Hexagonal DyNi4C from first principles

The starting structure is that of DyNi4B (Cmmm), with B replaced by C.

VASP relaxed the atoms and the lattice in PBE, with PBE PAW potentials (C, Ni_pv, Dy_3), a 520 eV cutoff, Gaussian smearing of 0.1 eV and 6×6×4 k-points along the computed cell's own vectors. The spins are collinear and spin–orbit coupling is left out, so no moment has an orbital part. An atom's moment is the part within a sphere round it, so the atoms' moments needn't add up to the cell's.

Computing times, on virtual CPUs of a shared server
Method | k-points | Work | Runs | Total CPU time
PBE (VASP) | 6×6×4 | 1 cell of 12 atoms, relaxed | 6 | 8.5 h
A total includes any relaxation, mostly from another method's geometry, and further runs for band edges, spin states, other properties or references, whose cells and meshes can differ.

The 4f electrons of Dy are frozen in the core, as in Dy³⁺, so no computed moment includes theirs. By Hund's rules the free ion has 10 μB, from spin and orbit together, and a crystal's field can lower that. The PBE formation energy is against the pure elements, each relaxed by the same method, and has no fitted corrections. In a test on known compounds, such values lay typically 0.05 eV per atom from measured enthalpies, and over 0.18 in one case of ten. It doesn't show whether the crystal is stable against other compounds.

Property | Method and value
Net spin moment of the 12-atom cell, without the 4f electrons of Dy | PBE gives 0.00 μB
Formation energy | PBE gives −0.273 eV/atom
Volume | PBE gives 12.17 Å³ per atom

In PBE the state given has no atom with a moment of 0.1 μB or more, and no gap or one of under 0.1 eV. Its spins started with sizes of 1.5 μB on Ni. The crystal was first relaxed from a start with parallel spins, and two other patterns of signs were then tried at that geometry. Both ended with much the same moments as the first. An order that wasn't tried may lie lower. The relaxation kept the symmetry of the atoms and their starting spins. Any distortions of under 0.02 Å were then averaged out. The crystal started in the space group Cmmm and ended in P6/mmm.

The crystal is hexagonal, P6/mmm (No. 191), with a = 4.996 Å, c = 6.758 Å. These and the sites are of the conventional cell, and the computed one has 12 atoms.

Element | Site | Position | Spin moment in PBE, without the 4f electrons of Dy (μB)
C | 2d | 1/3, 2/3, 1/2 | 0.00
Ni | 2c | 1/3, 2/3, 0 | 0.00
Ni | 6i | 0, 1/2, 0.3026 | 0.00
Dy | 1a | 0, 0, 0 | 0.00
Dy | 1b | 0, 0, 1/2 | 0.00